Trigonal NiCuPb2 from first principles

NiCuPb2 was modelled from NiCuSb2 (P-3m1) by replacing Sb by Pb.

Our DFT code relaxed the cell in r2SCAN, with our DFT code's soft PAW datasets, plane waves to 500 eV, Gaussian smearing of 0.1 eV. A copy was also relaxed with the hybrid HSE06 (our DFT code) and PBEsol (our DFT code).

Computing times, on virtual CPUs of a shared AMD EPYC server
Method | k-points | One run
r2SCAN (our DFT code) | 11×11×8 | 38 s on 1 CPU
PBEsol (our DFT code) | 11×11×8 | 36 s on 1 CPU
MS2 (VASP) | 11×11×8 | not given
HSE06 (our DFT code) | 9×9×7 | 39 s on 4 CPUs
RPA@r2SCAN (VASP) | n/a | not given
PBEsol+DMFT (w2dynamics) | 14×14×10 | not given
One run is the wall time to compute the 4-atom cell from scratch, at fixed geometry with those k-points, plus any analysis of its bands, orbitals and charges, which differs between methods. The RPA's time for a cell covers about twenty starts of its program, on the primitive cell and several k-meshes, which count as one run. DMFT's k-points and times are for primitive cells, which can have fewer atoms, and one run covers its bands and all the iterations of its loop.

The properties listed below are for a state with no moment on Ni. HSE06 tends to make a metal's bands too wide and its moments too large, so a GGA is often nearer to measurement. The density of states is a broadened average over interpolated bands, and can be 20% or more from the value at the Fermi level itself.

Property | Method and value
Formation energy (eV/atom) | r2SCAN gives 0.111, HSE06 gives 0.071, PBEsol gives 0.116
Volume per atom (Å³) | r2SCAN gives 19.57, HSE06 gives 19.63, PBEsol gives 19.18
Bulk modulus (GPa) | HSE06 gives 79, PBEsol gives 88
Density of states at E_F (states/eV per atom) | r2SCAN gives 0.51, HSE06 gives 0.34, PBEsol gives 0.54
Shear modulus (GPa) | HSE06 gives 29, PBEsol gives 34
Debye temperature from elasticity (K) | HSE06 gives 198, PBEsol gives 215

It has no band gap in r2SCAN, and the states at the Fermi level are mainly Pb p and Ni d. It has none in HSE06 either. GAM in the program VASP disagrees on the formation energy, giving 0.346 eV/atom. Dynamical mean-field theory (PBEsol+DMFT in w2dynamics; U = 8.5 eV and J = 0.93 eV on Ni d) describes the paramagnet at 600 K. Such results depend on U and J. The paramagnet is a Fermi liquid. It has a mass enhancement of 1.2 and no large unscreened d moment.

At 0 K, r2SCAN finds no imaginary vibration at the zone centre. In r2SCAN it is unstable against its elements. The RPA's numerical error is about 5 meV per atom in a crystal with a clear gap and 15 in one without, or at times three times that, so it doesn't resolve smaller differences. Its formation energies count from magnetic elements whose own energies can be 0.1 to 0.2 eV per atom off. In RPA@r2SCAN (VASP), at the r2SCAN geometry, this crystal's formation energy from the elements is 0.076 eV/atom.

data_NiCuPb2
_symmetry_space_group_name_H-M 'P-3m1'
_symmetry_Int_Tables_number 164
_cell_length_a 4.174
_cell_length_b 4.174
_cell_length_c 5.189
_cell_angle_alpha 90
_cell_angle_beta 90
_cell_angle_gamma 120
loop_
_atom_site_label
_atom_site_fract_x
_atom_site_fract_y
_atom_site_fract_z
Ni1 0 0 0
Cu1 0 0 0.5
Pb1 0.3333 0.6667 0.237